Magnetic moments of NbV4Ni4P4 (I4/m)

The starting structure is that of Nb5Ni4P4 (I4/m), with the Nb on one of its sites replaced by V.

Method
VASP relaxed the atoms and the lattice in PBE, with PBE PAW potentials (P, V_pv, Ni_pv, Nb_pv), a 520 eV cutoff, Gaussian smearing of 0.1 eV and 8×8×8 k-points along the computed cell's own vectors. The spins are collinear and spin–orbit coupling is left out, so no moment has an orbital part. An atom's moment is the part within a sphere round it, so the atoms' moments needn't add up to the cell's.

Computing times, on virtual CPUs of a shared Intel Xeon server
Method | k-points | Work | Runs | Total CPU time
PBE (VASP) | 8×8×8 | 1 cell of 13 atoms, relaxed | 5 | 11 h
A total includes any relaxation, mostly from another method's geometry, and further runs for band edges, spin states, other properties or references, whose cells and meshes can differ.

The PBE formation energy is against the pure elements, each relaxed by the same method, and has no fitted corrections. In a test on known compounds, such values lay typically 0.05 eV per atom from measured enthalpies, and over 0.18 in one case of ten. It doesn't show whether the crystal is stable against other compounds.

Structure
The crystal is tetragonal, I4/m (No. 87), with a = 9.667 Å, c = 3.422 Å. These and the sites are of the conventional cell, and the computed one has 13 atoms.

Element | Site | Position | Spin moment in PBE (μB)
P | 8h | 0.4376, 0.2456, 0 | 0.00
V | 8h | 0.1944, 0.1293, 0 | 0.00
Ni | 8h | 0.0887, 0.3907, 0 | 0.00
Nb | 2b | 0, 0, 1/2 | 0.00

Results
Property | Method and value
Net spin moment of the 13-atom cell | PBE gives 0.00 μB
Formation energy | PBE gives −0.736 eV/atom
Volume | PBE gives 12.30 Å³ per atom

In PBE the state given has no atom with a moment of 0.1 μB or more, and no gap or one of under 0.1 eV. Its spins started with sizes of 2.5 μB on V and 1.5 μB on Ni. The crystal was first relaxed from a start with parallel spins, and two other patterns of signs were then tried at that geometry. Both ended with much the same moments as the first. An order that wasn't tried may lie lower. The relaxation kept the symmetry of the atoms and their starting spins. Any distortions of under 0.02 Å were then averaged out.